Relaxed structures: ZnBi

Films of ZnBi with (001) faces were cut to different thicknesses. Each has the bulk's composition, and bare surfaces. The in-plane lattice was held at the bulk's, and all atoms relaxed.

ZnBi (Pbca), relaxed in LDA:
{"group": "Pbca", "cell": {"a": 6.316, "b": 7.833, "c": 8.195}, "sites": [["Bi", "8c", 0.1443, 0.0915, 0.1149], ["Zn", "8c", 0.0408, 0.5984, 0.8779]]}

The (001) surface of ZnBi (Pbca), 4.1 Å film, relaxed in LDA:
8
Lattice="6.3168 0 0 0 7.8335 0 0 0 15.003" pbc="T T F"
Bi 0.871 0.418 6.346
Bi 2.287 4.335 6.346
Zn 6.26 2.711 7.213
Zn 3.215 6.628 7.213
Zn 3.102 1.205 7.79
Zn 0.057 5.122 7.79
Bi 4.03 3.498 8.657
Bi 5.446 7.415 8.657

The (001) surface of ZnBi (Pbca), 8.2 Å film, relaxed in LDA:
16
Lattice="6.3168 0 0 0 7.8335 0 0 0 19.1009" pbc="T T F"
Bi 0.834 0.599 6.471
Bi 2.325 4.516 6.471
Zn 0.489 2.905 7.714
Zn 2.669 6.822 7.714
Bi 4.18 3.14 8.394
Bi 5.295 7.057 8.394
Zn 2.29 1.189 8.777
Zn 0.868 5.106 8.777
Zn 5.449 1.189 10.324
Zn 4.026 5.106 10.324
Bi 1.022 3.14 10.706
Bi 2.137 7.057 10.706
Zn 3.648 2.905 11.387
Zn 5.827 6.822 11.387
Bi 3.992 0.599 12.63
Bi 5.483 4.516 12.63

The (001) surface of ZnBi (Pbca), 12.3 Å film, relaxed in LDA:
24
Lattice="6.3168 0 0 0 7.8335 0 0 0 23.1988" pbc="T T F"
Bi 0.722 0.452 6.478
Bi 2.437 4.369 6.478
Zn 0.481 2.829 7.652
Zn 2.678 6.746 7.652
Bi 4.174 2.995 8.487
Bi 5.301 6.912 8.487
Zn 2.248 1.119 8.726
Zn 0.91 5.036 8.726
Zn 6.02 0.702 10.458
Zn 3.455 4.619 10.458
Bi 0.981 3.095 10.739
Bi 2.177 7.012 10.739
Bi 4.14 0.821 12.46
Bi 5.335 4.738 12.46
Zn 2.862 3.214 12.741
Zn 0.296 7.131 12.741
Zn 5.406 2.797 14.473
Zn 4.069 6.714 14.473
Bi 1.015 0.922 14.712
Bi 2.143 4.839 14.712
Zn 3.639 1.088 15.547
Zn 5.836 5.004 15.547
Bi 3.88 3.465 16.721
Bi 5.595 7.381 16.721
